Relaxed structures: GaP

In GaP, every Ga atom was replaced by Al or In. Each began in the structure of GaP, and the atoms and the lattice relaxed within its symmetry.

AlP (P63mc), held on the lattice of GaP, relaxed in PBE (VASP):
{"group": "P6_3mc", "cell": {"a": 3.88, "c": 6.393}, "sites": [["Al", "2b", "1/3", "2/3", 0.5002], ["P", "2b", "1/3", "2/3", 0.1258]]}
